Computed properties of Cu4Ga4Se7Te (P3m1)

Cu4Ga4Se7Te was derived from In4Ga4Se7Te (P3m1; itself made from InSe by substitution) by replacing In by Cu.

How was it computed?
Structure relaxed by rev-vdW-DF2 in the program VASP. Also run on that structure: TASK (VASP).

Computing times, on virtual CPUs of a shared Intel Xeon server
Method | k-points | One run
rev-vdW-DF2 (VASP) | 10×10×1 | not given
r2SCAN+D3(BJ) (GPAW) | 10×10×1 | 5.1 min on 8 CPUs
TASK (VASP) | 10×10×1 | not given
HSE06+D3(BJ) (VASP) | 6×6×1 | not given
One run is the wall time to compute the 16-atom cell from scratch, at fixed geometry with those k-points, plus any analysis of its bands, orbitals and charges, which differs between methods.

An atom moved by 0.9 Å as the cell relaxed, so its bonds may not be those that it was built with. A machine-learned potential finds that this structure, once disturbed, distorts and gains at least 177 meV per atom. TASK is a meta-GGA for band gaps, whose exchange depends strongly on the kinetic energy density, with LDA correlation. The density of states is a broadened average over interpolated bands, and can be 20% or more from the value at the Fermi level itself.

Where are the atoms?
The crystal is trigonal (P3m1). Its primitive cell in extended XYZ format, in Å:
16
Lattice="3.9468 0 0 -1.9734 3.418 0 0 0 27.3767" pbc="T T T"
Ga 0 0 7.428
Ga 0 2.279 12.604
Ga 0 0 19.832
Ga 0 2.279 26.738
Se 1.973 1.139 11.456
Se 1.973 1.139 1.582
Se 0 2.279 8.578
Se 0 2.279 4.487
Se 1.973 1.139 25.529
Se 1.973 1.139 15.361
Se 0 2.279 22.667
Cu 0 0 5.007
Cu 0 2.279 2.015
Cu 0 0 22.258
Cu 0 2.279 15.024
Te 0 2.279 18.448

What does the calculation predict?
Method | Formation energy (eV/atom) | Volume per atom (Å³) | Density of states within 0.4 eV of E_F (states/eV per atom)
rev-vdW-DF2 | −0.162 | 23.08 | 0.54
TASK | n/a | n/a | 0.46

It has no band gap in rev-vdW-DF2.